Relaxed structures from a DFT study of interstitial Mg in InN (P63mc)

They can include metastable forms and reference structures, such as a clean host or a free molecule. Learned potentials proposed many of the starting structures, and made any amorphous part.

A periodic cell (In36MgN36, charge +2), relaxed in r2SCAN:
73
Lattice="10.6423 0 0 5.3212 9.2165 0 0 0 11.4437" pbc="T T T"
Mg 15.951 9.21 1.235
N 10.645 1.928 2.086
N 14.286 8.245 2.087
N 6.988 8.255 2.085
N 3.571 2.059 2.153
N 7.075 2.059 2.152
N 5.323 5.092 2.151
N 8.864 5.117 2.156
N 12.42 5.115 2.156
N 10.64 8.194 2.155
In 10.641 4.061 2.824
In 8.836 7.184 2.821
In 12.44 7.181 2.825
In 5.322 1.031 2.861
In 3.556 4.09 2.862
In 7.086 4.089 2.863
In 1.879 1.085 2.967
In 8.761 1.082 2.971
In 5.318 7.042 2.969
N 5.33 1.042 5.021
N 3.568 4.093 5.022
N 7.09 4.091 5.023
N 10.649 4.075 4.985
N 8.853 7.185 4.981
N 12.442 7.183 4.985
N 1.787 1.031 5.087
N 8.871 1.03 5.09
N 5.327 7.162 5.088
In 8.871 5.123 5.654
In 12.428 5.12 5.654
In 10.648 8.201 5.653
In 3.574 2.062 5.754
In 7.086 2.062 5.76
In 10.651 2.059 5.758
In 5.329 5.102 5.759
In 7.106 8.193 5.755
In 14.191 8.192 5.759
N 8.858 5.111 7.821
N 12.429 5.108 7.82
N 10.642 8.203 7.819
N 3.551 2.044 7.917
N 7.102 2.042 7.923
N 10.645 2.05 7.929
N 5.323 5.119 7.922
N 7.101 8.187 7.926
N 14.186 8.185 7.932
In 10.642 4.135 8.494
In 8.905 7.145 8.494
In 12.379 7.143 8.49
In 1.782 1.023 8.587
In 5.324 1.01 8.573
In 8.872 1.021 8.595
In 3.54 4.098 8.573
In 7.105 4.097 8.574
In 5.324 7.163 8.591
N 5.335 1.024 10.744
N 3.556 4.101 10.745
N 7.105 4.097 10.745
N 10.647 4.207 10.667
N 8.966 7.114 10.668
N 12.329 7.114 10.663
N 1.742 1.002 10.798
N 8.938 0.99 10.813
N 5.33 7.233 10.808
In 10.661 2.237 11.272
In 7.265 8.109 11.273
In 14.032 8.095 11.267
In 7.114 2.046 11.433
In 3.56 2.051 11.433
In 5.332 5.128 11.433
In 8.862 5.114 11.437
In 12.436 5.114 11.436
In 10.649 8.209 11.434

A periodic cell (In70MgN70, charge +2), relaxed in r2SCAN:
141
Lattice="10.6423 6.1444 -5.7219 3.5474 12.2887 5.7219 12.4161 -3.0722 5.7219" pbc="T T T"
Mg 10.632 6.143 -4.49
N 8.974 5.184 -3.647
N 12.304 5.19 -3.647
N 10.644 8.067 -3.646
In 7.137 4.123 -2.91
In 10.641 3.961 -2.771
In 8.748 7.239 -2.77
In 12.537 7.241 -2.768
N 1.725 0.997 -0.656
N 7.116 4.109 -0.744
N 10.647 4.092 -0.655
N 14.174 4.121 -0.743
N 17.742 4.098 -0.705
N 8.867 7.175 -0.655
N 15.969 7.177 -0.708
N 10.654 10.217 -0.742
N 14.198 10.242 -0.708
N 12.419 13.316 -0.706
N 12.435 7.181 -0.649
In 3.543 2.047 -0.016
In 10.626 2.026 0.007
In 7.094 2.063 -0.029
In 14.178 2.071 -0.038
In 5.332 5.115 -0.028
In 8.863 5.118 0.014
In 12.425 5.126 0.022
In 15.958 5.132 -0.027
In 19.515 5.115 -0.007
In 7.067 8.192 0.007
In 10.65 8.201 0.022
In 14.224 8.213 0.029
In 17.739 8.193 -0.003
In 8.88 11.246 -0.037
In 12.422 11.257 -0.027
In 15.964 11.268 -0.004
In 14.186 14.344 -0.007
N 7.11 2.057 2.142
N 14.218 2.074 2.132
N 17.762 2.053 2.146
N 5.335 5.131 2.142
N 15.951 5.136 2.142
N 12.422 11.249 2.142
N 8.903 11.28 2.133
N 10.658 14.36 2.145
N 5.296 -1.013 2.151
N 3.591 2.075 2.15
N 10.63 2.057 2.162
N 1.769 5.096 2.151
N 8.863 5.119 2.166
N 12.412 5.126 2.177
N 19.465 5.142 2.16
N 7.095 8.18 2.162
N 10.643 8.19 2.178
N 14.194 8.197 2.186
N 17.729 8.2 2.164
N 21.29 8.159 2.154
N 15.963 11.257 2.164
N 19.503 11.263 2.164
N 14.184 14.289 2.159
N 17.709 14.363 2.154
In 5.354 1.034 2.848
In 15.977 1.028 2.836
In 12.431 1.076 2.786
In 3.571 4.122 2.849
In 17.697 4.1 2.847
In 23.062 7.118 2.815
In 7.146 10.231 2.786
In 21.275 10.223 2.839
In 8.877 13.326 2.836
In 12.398 13.28 2.847
In 19.489 13.317 2.839
In 17.692 16.417 2.813
In 8.867 1.024 2.855
In 7.093 4.097 2.858
In 10.635 4.103 2.853
In 14.194 4.111 2.851
In 5.319 7.17 2.854
In 8.869 7.162 2.852
In 12.422 7.174 2.869
In 15.965 7.173 2.87
In 19.49 7.19 2.86
In 10.655 10.24 2.852
In 14.193 10.243 2.869
In 17.733 10.24 2.862
In 15.969 13.287 2.86
N 8.874 1.013 5.025
N 15.966 1.016 5.008
N 12.426 1.17 4.961
N 7.091 4.094 5.023
N 10.634 4.114 5.016
N 14.207 4.125 5.017
N 17.727 4.092 5.015
N 5.314 7.178 5.024
N 8.879 7.153 5.016
N 12.423 7.174 5.039
N 15.97 7.179 5.042
N 19.506 7.16 5.031
N 7.224 10.178 4.961
N 10.675 10.243 5.018
N 14.201 10.243 5.042
N 17.733 10.239 5.035
N 21.263 10.216 5.007
N 22.929 13.239 4.954
N 8.862 13.32 5.007
N 12.407 13.307 5.015
N 15.954 13.314 5.03
N 19.478 13.308 5.007
N 10.701 -2.081 5.083
N 3.548 10.305 5.079
In 12.424 -0.815 5.544
In 5.502 11.168 5.544
In 24.647 14.23 5.54
In 10.612 2.088 5.709
In 14.235 2.097 5.707
In 8.862 5.118 5.716
In 12.415 5.118 5.696
In 15.971 5.137 5.727
In 7.113 8.149 5.708
In 10.639 8.196 5.696
In 14.194 8.197 5.73
In 17.741 8.199 5.729
In 23.032 11.209 5.7
In 8.931 11.281 5.707
In 12.432 11.265 5.728
In 15.969 11.267 5.729
In 19.505 11.264 5.705
In 21.223 14.344 5.7
N 12.406 5.09 7.863
N 15.956 5.123 7.902
N 10.61 8.202 7.863
N 14.175 8.186 7.92
N 17.748 8.187 7.918
N 12.414 11.259 7.904
N 15.962 11.28 7.918
N 19.508 11.265 7.883
In 12.364 7.14 8.498
In 14.178 4.084 8.568
In 15.961 7.168 8.582
In 10.624 10.24 8.568
In 14.187 10.241 8.584
In 17.74 10.244 8.572

A periodic cell (In36MgN36, charge +2), relaxed in HSE06:
73
Lattice="10.6423 0 0 5.3212 9.2165 0 0 0 11.4437" pbc="T T T"
Mg 15.953 9.21 1.253
N 10.645 1.931 2.09
N 14.285 8.244 2.091
N 6.994 8.251 2.089
N 3.573 2.059 2.156
N 7.073 2.06 2.158
N 5.323 5.09 2.156
N 8.866 5.116 2.152
N 12.419 5.115 2.152
N 10.642 8.192 2.153
In 10.641 4.067 2.824
In 8.844 7.18 2.823
In 12.437 7.178 2.826
In 5.322 1.027 2.863
In 3.553 4.091 2.862
In 7.09 4.091 2.865
In 1.879 1.084 2.962
In 8.761 1.082 2.967
In 5.32 7.042 2.966
N 5.33 1.038 5.023
N 3.565 4.094 5.022
N 7.093 4.093 5.026
N 10.649 4.078 4.983
N 8.856 7.182 4.982
N 12.44 7.181 4.985
N 1.788 1.032 5.081
N 8.868 1.031 5.083
N 5.328 7.16 5.083
In 10.65 2.058 5.748
In 8.872 5.122 5.663
In 12.427 5.121 5.663
In 7.107 8.193 5.747
In 10.648 8.2 5.663
In 3.573 2.062 5.754
In 7.085 2.061 5.759
In 5.328 5.102 5.758
In 14.191 8.192 5.75
N 8.859 5.111 7.83
N 12.429 5.109 7.829
N 10.642 8.202 7.829
N 3.551 2.045 7.915
N 7.101 2.043 7.92
N 10.645 2.049 7.918
N 5.324 5.119 7.92
N 7.1 8.188 7.917
N 14.188 8.186 7.921
In 10.643 4.13 8.496
In 8.9 7.147 8.497
In 12.384 7.146 8.493
In 1.78 1.023 8.578
In 5.324 1.014 8.577
In 8.872 1.021 8.586
In 3.543 4.098 8.576
In 7.104 4.097 8.578
In 5.324 7.165 8.584
N 5.334 1.025 10.748
N 3.556 4.101 10.748
N 7.104 4.097 10.75
N 10.648 4.197 10.672
N 8.959 7.12 10.673
N 12.334 7.118 10.669
N 1.743 1.004 10.789
N 8.931 0.993 10.803
N 5.329 7.229 10.8
In 10.659 2.225 11.274
In 7.256 8.114 11.274
In 14.039 8.1 11.269
In 7.112 2.047 11.437
In 3.556 2.05 11.435
In 5.331 5.129 11.436
In 8.864 5.116 11.433
In 12.435 5.114 11.432
In 10.648 8.209 11.433

A periodic cell (In36MgN36, charge +1, net moment 1 μB), relaxed in HSE06:
73
Lattice="10.6423 0 0 5.3212 9.2165 0 0 0 11.4437" pbc="T T T"
Mg 15.953 9.21 1.239
N 10.647 1.931 2.088
N 14.285 8.245 2.09
N 6.994 8.254 2.086
N 3.573 2.06 2.155
N 7.076 2.061 2.156
N 5.324 5.093 2.156
N 8.866 5.117 2.155
N 12.422 5.115 2.154
N 10.642 8.197 2.153
In 10.643 4.066 2.826
In 8.843 7.182 2.825
In 12.436 7.178 2.828
In 5.323 1.031 2.863
In 3.557 4.09 2.863
In 7.088 4.09 2.865
In 1.879 1.084 2.96
In 8.764 1.082 2.965
In 5.32 7.045 2.963
N 5.328 1.04 5.022
N 3.566 4.092 5.023
N 7.09 4.091 5.024
N 10.648 4.075 4.987
N 8.854 7.182 4.985
N 12.439 7.18 4.987
N 1.787 1.03 5.079
N 8.867 1.028 5.082
N 5.325 7.16 5.081
In 8.87 5.121 5.659
In 12.427 5.119 5.66
In 7.104 8.192 5.748
In 10.647 8.201 5.659
In 3.572 2.06 5.753
In 7.085 2.06 5.758
In 10.649 2.055 5.751
In 5.329 5.103 5.758
In 14.191 8.191 5.752
N 8.862 5.113 7.826
N 12.429 5.111 7.826
N 10.644 8.202 7.825
N 3.553 2.046 7.915
N 7.102 2.044 7.92
N 10.646 2.052 7.922
N 5.325 5.12 7.92
N 7.103 8.188 7.92
N 14.187 8.188 7.925
In 10.644 4.133 8.5
In 8.904 7.147 8.5
In 12.383 7.146 8.497
In 1.781 1.024 8.58
In 5.325 1.012 8.575
In 8.872 1.022 8.589
In 3.542 4.099 8.575
In 7.106 4.098 8.576
In 5.325 7.165 8.586
N 5.332 1.022 10.746
N 3.553 4.102 10.746
N 7.104 4.097 10.747
N 10.645 4.194 10.674
N 8.954 7.12 10.675
N 12.337 7.12 10.671
N 1.744 1.003 10.79
N 8.931 0.992 10.807
N 5.328 7.228 10.802
In 10.659 2.225 11.273
In 7.255 8.114 11.274
In 14.04 8.1 11.271
In 7.11 2.047 11.436
In 3.558 2.051 11.435
In 5.331 5.126 11.436
In 8.864 5.116 11.436
In 12.433 5.115 11.433
In 10.647 8.206 11.432

A periodic cell (In36MgN36, charge +2), relaxed in DD-RSH-CAM:
73
Lattice="10.6423 0 0 5.3212 9.2165 0 0 0 11.4437" pbc="T T T"
Mg 15.953 9.21 1.254
N 10.645 1.927 2.088
N 14.288 8.245 2.089
N 6.991 8.253 2.087
N 3.572 2.059 2.157
N 7.072 2.06 2.158
N 5.323 5.089 2.157
N 8.865 5.116 2.153
N 12.419 5.115 2.153
N 10.641 8.192 2.154
In 10.641 4.064 2.823
In 8.841 7.181 2.822
In 12.439 7.179 2.824
In 5.321 1.027 2.862
In 3.553 4.091 2.862
In 7.09 4.091 2.865
In 1.878 1.083 2.961
In 8.762 1.082 2.967
In 5.32 7.043 2.966
N 5.33 1.038 5.023
N 3.565 4.094 5.023
N 7.093 4.093 5.026
N 10.649 4.078 4.983
N 8.856 7.183 4.982
N 12.441 7.182 4.984
N 1.789 1.032 5.082
N 8.868 1.031 5.085
N 5.328 7.16 5.085
In 10.65 2.058 5.748
In 8.873 5.122 5.662
In 12.427 5.121 5.662
In 7.107 8.193 5.747
In 10.648 8.2 5.662
In 3.574 2.062 5.754
In 7.085 2.062 5.759
In 5.329 5.102 5.758
In 14.192 8.192 5.75
N 8.859 5.111 7.829
N 12.429 5.109 7.828
N 10.642 8.202 7.829
N 3.551 2.045 7.915
N 7.1 2.043 7.921
N 10.644 2.049 7.919
N 5.324 5.119 7.92
N 7.1 8.187 7.918
N 14.187 8.186 7.922
In 10.643 4.13 8.495
In 8.9 7.147 8.496
In 12.384 7.146 8.493
In 1.779 1.023 8.579
In 5.324 1.014 8.577
In 8.872 1.021 8.586
In 3.543 4.098 8.576
In 7.104 4.097 8.578
In 5.324 7.165 8.585
N 5.334 1.026 10.749
N 3.557 4.101 10.748
N 10.648 4.199 10.671
N 8.961 7.119 10.672
N 12.333 7.117 10.668
N 1.743 1.003 10.789
N 8.932 0.993 10.804
N 7.104 4.097 10.751
N 5.329 7.23 10.801
In 10.659 2.226 11.273
In 7.257 8.114 11.273
In 14.039 8.1 11.268
In 3.556 2.05 11.435
In 7.113 2.046 11.437
In 5.331 5.13 11.436
In 8.864 5.116 11.433
In 12.435 5.114 11.432
In 10.648 8.209 11.432

A periodic cell (In36MgN36, charge +1, net moment 1 μB), relaxed in DD-RSH-CAM:
73
Lattice="10.6423 0 0 5.3212 9.2165 0 0 0 11.4437" pbc="T T T"
Mg 15.952 9.21 1.24
N 10.646 1.927 2.086
N 14.287 8.246 2.088
N 6.991 8.255 2.083
N 3.573 2.06 2.156
N 7.076 2.06 2.157
N 5.324 5.093 2.156
N 8.865 5.116 2.155
N 12.422 5.114 2.155
N 10.642 8.196 2.154
In 10.643 4.064 2.825
In 8.841 7.182 2.824
In 12.438 7.179 2.826
In 5.323 1.031 2.863
In 3.558 4.09 2.863
In 7.088 4.09 2.864
In 1.879 1.083 2.96
In 8.764 1.081 2.965
In 5.32 7.046 2.963
N 5.328 1.04 5.023
N 3.566 4.092 5.023
N 7.09 4.091 5.025
N 10.648 4.075 4.986
N 8.854 7.183 4.984
N 12.439 7.181 4.986
N 1.788 1.03 5.081
N 8.867 1.029 5.084
N 5.325 7.159 5.082
In 8.87 5.121 5.658
In 12.428 5.119 5.659
In 7.103 8.192 5.749
In 10.648 8.201 5.658
In 3.572 2.06 5.753
In 7.085 2.06 5.758
In 10.649 2.054 5.751
In 5.329 5.103 5.758
In 14.191 8.191 5.753
N 8.861 5.113 7.826
N 12.429 5.111 7.825
N 10.643 8.202 7.825
N 3.552 2.046 7.915
N 7.101 2.044 7.921
N 10.645 2.052 7.923
N 5.325 5.12 7.921
N 7.103 8.188 7.921
N 14.187 8.187 7.926
In 10.644 4.133 8.499
In 8.904 7.146 8.5
In 12.383 7.145 8.496
In 1.781 1.024 8.581
In 5.325 1.012 8.575
In 8.872 1.022 8.589
In 3.542 4.099 8.575
In 7.106 4.097 8.577
In 5.325 7.165 8.586
N 5.332 1.022 10.747
N 3.553 4.102 10.747
N 7.105 4.097 10.748
N 10.646 4.196 10.674
N 8.956 7.12 10.674
N 12.336 7.119 10.671
N 1.743 1.003 10.791
N 8.932 0.992 10.808
N 5.328 7.229 10.802
In 10.659 2.226 11.272
In 7.255 8.114 11.273
In 14.04 8.1 11.269
In 7.111 2.046 11.436
In 3.558 2.051 11.435
In 5.331 5.127 11.436
In 8.864 5.116 11.435
In 12.432 5.115 11.433
In 10.647 8.206 11.432
